MnPd2Ge (Cmcm)

The starting structure is a calculated one from the Alexandria database (agm002290006).

Structure relaxed by PBEsol in the program VASP. Also run on that structure: r2SCAN (VASP) and MGGAC (VASP). Relaxed separately: the machine-learned potential MACE-MPA-0.

Computing times, on virtual CPUs of a shared Intel Xeon server
Method | k-points | One run
PBEsol (VASP) | 12×12×5 | not given
r2SCAN (VASP) | 12×12×5 | not given
MGGAC (VASP) | 12×12×5 | not given
MACE-MPA-0 | n/a | under 1 s on 1 CPU
PBEsol+DMFT (w2dynamics) | 12×12×6 | 19 min on 8 CPUs
One run is the wall time to compute the 8-atom cell from scratch, at fixed geometry with those k-points, plus any analysis of its bands, orbitals and charges, which differs between methods. DMFT's k-points and times are for primitive cells, which can have fewer atoms, and one run covers its bands and all the iterations of its loop.

The formation energy's elemental references include antiferromagnetic fcc Mn. MGGAC is a meta-GGA whose exchange comes from a model hole and depends on the kinetic energy density alone. The density of states is a broadened average over interpolated bands, and can be 20% or more from the value at the Fermi level itself. The spins were started parallel, and another order may lie lower.

Property | Method and value
Formation energy (eV/atom) | PBEsol gives −0.320, MACE-MPA-0 gives −0.349
Spin moment per atom (μB) | PBEsol gives 1.04, r2SCAN gives 1.09, MGGAC gives 1.10
Volume per atom (Å³) | PBEsol gives 14.78, MACE-MPA-0 gives 15.31
Bulk modulus (GPa) | MACE-MPA-0 gives 124
Density of states within 0.4 eV of E_F (states/eV per atom) | PBEsol gives 0.46, r2SCAN gives 0.34, MGGAC gives 0.35

It has no band gap in PBEsol, and the states at the Fermi level are mainly Pd d and Mn d. Dynamical mean-field theory (PBEsol+DMFT in w2dynamics; U = 6 eV and J = 0.76 eV on Mn d; U = 5.1 eV and J = 0.7 eV on Pd d) describes the paramagnet at 600 K. Such results depend on U and J. The paramagnet is a bad metal, in which d electrons of Mn scatter too strongly to form quasiparticles, so it has no mass enhancement. It has unscreened d moments of up to 3.8 μB.

At 0 K, MACE-MPA-0 finds no imaginary vibration in a supercell of 64 atoms.

data_MnPd2Ge
_symmetry_space_group_name_H-M 'Cmcm'
_symmetry_Int_Tables_number 63
_cell_length_a 3.151
_cell_length_b 10.379
_cell_length_c 7.228
_cell_angle_alpha 90
_cell_angle_beta 90
_cell_angle_gamma 90
loop_
_atom_site_label
_atom_site_fract_x
_atom_site_fract_y
_atom_site_fract_z
Mn1 0 0.5324 0.25
Ge1 0 0.2467 0.25
Pd1 0 0.1283 0.5475